Relaxed structures: SiC

The amount of Be in SiC was varied, by putting it in place of one Si atom (site 4 of 8) in cells of 64 and 16 atoms. In each cell the atoms and the lattice relaxed.

Be substituting for Si (site 4 of 8) in SiC (R3m), 3.12% Be, relaxed in r2SCAN:
{"group": "R3m", "cell": {"a": 6.149, "c": 60.52}, "sites": [["Be", "3a", 0, 0, 0.2066], ["C", "3a", 0, 0, 0.0109], ["C", "3a", 0, 0, 0.1773], ["C", "3a", 0, 0, 0.261], ["C", "3a", 0, 0, 0.3858], ["C", "3a", 0, 0, 0.4692], ["C", "3a", 0, 0, 0.636], ["C", "3a", 0, 0, 0.7607], ["C", "3a", 0, 0, 0.8858], ["C", "9b", 0.0007, 0.5003, 0.4691], ["C", "9b", 0.1667, 0.3334, 0.3442], ["C", "9b", 0.1667, 0.3334, 0.7192], ["C", "9b", 0.1667, 0.3334, 0.9693], ["C", "9b", 0.1667, 0.3334, 0.094], ["C", "9b", 0.1669, 0.3337, 0.5107], ["C", "9b", 0.1671, 0.3342, 0.5945], ["C", "9b", 0.1706, 0.3411, 0.2195], ["Si", "3a", 0, 0, 0.0421], ["Si", "3a", 0, 0, 0.2922], ["Si", "3a", 0, 0, 0.417], ["Si", "3a", 0, 0, 0.5005], ["Si", "3a", 0, 0, 0.6671], ["Si", "3a", 0, 0, 0.792], ["Si", "3a", 0, 0, 0.9172], ["Si", "9b", 0, 0.5, 0.417], ["Si", "9b", 0.0003, 0.5002, 0.7921], ["Si", "9b", 0.1667, 0.3334, 0.3754], ["Si", "9b", 0.1667, 0.3334, 0.0005], ["Si", "9b", 0.1668, 0.3336, 0.6255], ["Si", "9b", 0.167, 0.3341, 0.2503], ["Si", "9b", 0.1677, 0.3353, 0.5417], ["Si", "9b", 0.1686, 0.3371, 0.8338]]}

Be substituting for Si (site 4 of 8) in SiC (R3m), 3.12% Be, relaxed in PBEsol:
{"group": "R3m", "cell": {"a": 6.151, "c": 60.435}, "sites": [["Be", "3a", 0, 0, 0.2072], ["C", "3a", 0, 0, 0.0109], ["C", "3a", 0, 0, 0.1773], ["C", "3a", 0, 0, 0.261], ["C", "3a", 0, 0, 0.3858], ["C", "3a", 0, 0, 0.4692], ["C", "3a", 0, 0, 0.6359], ["C", "3a", 0, 0, 0.7607], ["C", "3a", 0, 0, 0.8858], ["C", "9b", 0.0001, 0.5, 0.6359], ["C", "9b", 0.0005, 0.5003, 0.4691], ["C", "9b", 0.1667, 0.3333, 0.7192], ["C", "9b", 0.1667, 0.3334, 0.0941], ["C", "9b", 0.1667, 0.3334, 0.3442], ["C", "9b", 0.1668, 0.3337, 0.5107], ["C", "9b", 0.1669, 0.3338, 0.5943], ["C", "9b", 0.1684, 0.3368, 0.2192], ["Si", "3a", 0, 0, 0.0421], ["Si", "3a", 0, 0, 0.2921], ["Si", "3a", 0, 0, 0.4171], ["Si", "3a", 0, 0, 0.5005], ["Si", "3a", 0, 0, 0.6671], ["Si", "3a", 0, 0, 0.7922], ["Si", "3a", 0, 0, 0.9171], ["Si", "9b", 0, 0.5, 0.4171], ["Si", "9b", 0, 0.5, 0.6671], ["Si", "9b", 0.0001, 0.5001, 0.9168], ["Si", "9b", 0.0003, 0.5002, 0.7922], ["Si", "9b", 0.1667, 0.3334, 0.3754], ["Si", "9b", 0.1667, 0.3335, 0.6254], ["Si", "9b", 0.1671, 0.3342, 0.5419], ["Si", "9b", 0.1685, 0.3371, 0.834]]}

Be substituting for Si (site 4 of 8) in SiC (R3m), 3.12% Be, relaxed in r2SCAN+D4:
{"group": "R3m", "cell": {"a": 6.135, "c": 60.375}, "sites": [["Be", "3a", 0, 0, 0.2066], ["C", "3a", 0, 0, 0.0109], ["C", "3a", 0, 0, 0.1773], ["C", "3a", 0, 0, 0.261], ["C", "3a", 0, 0, 0.3858], ["C", "3a", 0, 0, 0.4692], ["C", "3a", 0, 0, 0.636], ["C", "3a", 0, 0, 0.7607], ["C", "3a", 0, 0, 0.8858], ["C", "9b", 0.0006, 0.5003, 0.4691], ["C", "9b", 0.1667, 0.3334, 0.3442], ["C", "9b", 0.1667, 0.3334, 0.7192], ["C", "9b", 0.1667, 0.3334, 0.9693], ["C", "9b", 0.1667, 0.3334, 0.094], ["C", "9b", 0.1669, 0.3337, 0.5107], ["C", "9b", 0.1671, 0.3342, 0.5945], ["C", "9b", 0.1704, 0.3407, 0.2195], ["Si", "3a", 0, 0, 0.0421], ["Si", "3a", 0, 0, 0.2922], ["Si", "3a", 0, 0, 0.417], ["Si", "3a", 0, 0, 0.5005], ["Si", "3a", 0, 0, 0.6671], ["Si", "3a", 0, 0, 0.792], ["Si", "3a", 0, 0, 0.9172], ["Si", "9b", 0, 0.5, 0.417], ["Si", "9b", 0.0003, 0.5002, 0.7921], ["Si", "9b", 0.1667, 0.3334, 0.3754], ["Si", "9b", 0.1667, 0.3334, 0.0005], ["Si", "9b", 0.1668, 0.3336, 0.6255], ["Si", "9b", 0.167, 0.334, 0.2503], ["Si", "9b", 0.1676, 0.3353, 0.5417], ["Si", "9b", 0.1686, 0.3371, 0.8338]]}

Be substituting for Si (site 4 of 8) in SiC (R3m), 12.5% Be, spin-polarized, relaxed in r2SCAN:
16
Lattice="-1.5306 2.6511 0 1.5306 2.6511 0 -1.5306 -0.8837 -20.2764" pbc="T T T"
Si 0 1.767 -20.253
C -1.531 2.651 -19.679
Be -1.531 2.651 -17.919
C -1.531 0.884 -17.008
Si -1.531 0.884 -15.147
C -1.531 2.651 -14.49
Si -1.531 2.651 -12.606
C 0 1.767 -11.974
Si 0 1.767 -10.087
C 0 3.535 -9.457
Si 0 3.535 -7.568
C -1.531 2.651 -6.94
Si -1.531 2.651 -5.048
C 0 1.767 -4.428
Si 0 1.767 -2.522
C -1.531 2.651 -1.907

Be substituting for Si (site 4 of 8) in SiC (R3m), 12.5% Be, spin-polarized, relaxed in PBEsol:
16
Lattice="-1.5311 2.6519 0 1.5311 2.6519 0 -1.5311 -0.884 -20.2245" pbc="T T T"
Si 0 1.768 -20.181
C -1.531 2.652 -19.621
Be -1.531 2.652 -17.86
C -1.531 0.884 -16.992
Si -1.531 0.884 -15.129
C -1.531 2.652 -14.47
Si -1.531 2.652 -12.586
C 0 1.768 -11.952
Si 0 1.768 -10.066
C 0 3.536 -9.435
Si 0 3.536 -7.547
C -1.531 2.652 -6.917
Si -1.531 2.652 -5.026
C 0 1.768 -4.407
Si 0 1.768 -2.5
C -1.531 2.652 -1.89

Be substituting for Si (site 4 of 8) in SiC (R3m), 12.5% Be, spin-polarized, relaxed in r2SCAN+D4:
16
Lattice="-1.5267 2.6443 0 1.5267 2.6443 0 -1.5267 -0.8814 -20.2423" pbc="T T T"
Si 0 1.763 -20.223
C -1.527 2.644 -19.642
Be -1.527 2.644 -17.891
C -1.527 0.881 -16.977
Si -1.527 0.881 -15.119
C -1.527 2.644 -14.463
Si -1.527 2.644 -12.584
C 0 1.763 -11.952
Si 0 1.763 -10.07
C 0 3.526 -9.44
Si 0 3.526 -7.556
C -1.527 2.644 -6.929
Si -1.527 2.644 -5.042
C 0 1.763 -4.422
Si 0 1.763 -2.521
C -1.527 2.644 -1.904
